Relaxed structures: GeSi2N4

A uniaxial stress strained GeSi2N4 along [010]. Positive strain is tensile. Indices refer to the conventional cell of the ordered crystal (Pm). On the hexagonal axes of the simpler crystal in which Si and Ge aren't told apart, [010] is of the type <0001>. The atoms and the rest of the lattice relaxed, so that the only stress is the imposed one.

GeSi2N4 (Pm), -3% uniaxial strain along [010], relaxed in PBEsol (VASP):
{"group": "Pm", "cell": {"a": 7.788, "b": 2.877, "c": 7.811, "beta": 119.69}, "sites": [["Ge", "1b", 0.4035, 0.5, 0.1722], ["Ge", "1b", 0.8293, 0.5, 0.2323], ["N", "1a", 0.3155, 0, 0.0138], ["N", "1a", 0.3331, 0, 0.6682], ["N", "1a", 0.7007, 0, 0.6741], ["N", "1a", 0.9865, 0, 0.3034], ["N", "1b", 0.0249, 0.5, 0.6908], ["N", "1b", 0.31, 0.5, 0.3463], ["N", "1b", 0.66, 0.5, 0.9631], ["N", "1b", 0.67, 0.5, 0.3423], ["Si", "1a", 0.1696, 0, 0.7595], ["Si", "1a", 0.2404, 0, 0.4161], ["Si", "1a", 0.5887, 0, 0.8217], ["Si", "1b", 0.768, 0.5, 0.5962]]}

GeSi2N4 (Pm), -1.5% uniaxial strain along [010], relaxed in PBEsol (VASP):
{"group": "Pm", "cell": {"a": 7.764, "b": 2.922, "c": 7.79, "beta": 119.68}, "sites": [["Ge", "1b", 0.4026, 0.5, 0.1718], ["Ge", "1b", 0.8298, 0.5, 0.2318], ["N", "1a", 0.3154, 0, 0.0153], ["N", "1a", 0.3331, 0, 0.6684], ["N", "1a", 0.7018, 0, 0.6738], ["N", "1a", 0.9851, 0, 0.302], ["N", "1b", 0.0263, 0.5, 0.6923], ["N", "1b", 0.3085, 0.5, 0.3466], ["N", "1b", 0.66, 0.5, 0.9616], ["N", "1b", 0.67, 0.5, 0.3422], ["Si", "1a", 0.1693, 0, 0.7601], ["Si", "1a", 0.2401, 0, 0.4156], ["Si", "1a", 0.5895, 0, 0.8219], ["Si", "1b", 0.7684, 0.5, 0.5967]]}

GeSi2N4 (Pm), +1.5% uniaxial strain along [010], relaxed in PBEsol (VASP):
{"group": "Pm", "cell": {"a": 7.715, "b": 3.011, "c": 7.747, "beta": 119.66}, "sites": [["Ge", "1b", 0.4008, 0.5, 0.1712], ["Ge", "1b", 0.8308, 0.5, 0.2306], ["N", "1a", 0.3152, 0, 0.0184], ["N", "1a", 0.3331, 0, 0.6687], ["N", "1a", 0.7041, 0, 0.6732], ["N", "1a", 0.9824, 0, 0.299], ["N", "1b", 0.0292, 0.5, 0.6955], ["N", "1b", 0.3056, 0.5, 0.347], ["N", "1b", 0.6601, 0.5, 0.9585], ["N", "1b", 0.67, 0.5, 0.3419], ["Si", "1a", 0.1689, 0, 0.7615], ["Si", "1a", 0.2393, 0, 0.4145], ["Si", "1a", 0.5911, 0, 0.8222], ["Si", "1b", 0.7693, 0.5, 0.5977]]}

GeSi2N4 (Pm), +3% uniaxial strain along [010], relaxed in PBEsol (VASP):
{"group": "Pm", "cell": {"a": 7.689, "b": 3.055, "c": 7.725, "beta": 119.65}, "sites": [["Ge", "1b", 0.3999, 0.5, 0.1709], ["Ge", "1b", 0.8312, 0.5, 0.2299], ["N", "1a", 0.3151, 0, 0.02], ["N", "1a", 0.3331, 0, 0.6688], ["N", "1a", 0.7053, 0, 0.673], ["N", "1a", 0.981, 0, 0.2975], ["N", "1b", 0.0306, 0.5, 0.6972], ["N", "1b", 0.3041, 0.5, 0.3473], ["N", "1b", 0.6602, 0.5, 0.9569], ["N", "1b", 0.6701, 0.5, 0.3417], ["Si", "1a", 0.1688, 0, 0.7623], ["Si", "1a", 0.2388, 0, 0.414], ["Si", "1a", 0.5919, 0, 0.8222], ["Si", "1b", 0.7698, 0.5, 0.5982]]}

GeSi2N4 (Pm), +3% uniaxial strain along [010], other dimensions held, relaxed in PBEsol (VASP):
{"group": "Pm", "cell": {"a": 7.74, "b": 3.055, "c": 7.768, "beta": 119.67}, "sites": [["Ge", "1b", 0.4004, 0.5, 0.1721], ["Ge", "1b", 0.8301, 0.5, 0.2293], ["N", "1a", 0.3164, 0, 0.0203], ["N", "1a", 0.3331, 0, 0.6685], ["N", "1a", 0.7054, 0, 0.6727], ["N", "1a", 0.9804, 0, 0.298], ["N", "1b", 0.0311, 0.5, 0.6978], ["N", "1b", 0.3029, 0.5, 0.3465], ["N", "1b", 0.6603, 0.5, 0.9564], ["N", "1b", 0.6701, 0.5, 0.342], ["Si", "1a", 0.17, 0, 0.7631], ["Si", "1a", 0.2375, 0, 0.4138], ["Si", "1a", 0.5917, 0, 0.8212], ["Si", "1b", 0.7708, 0.5, 0.5983]]}
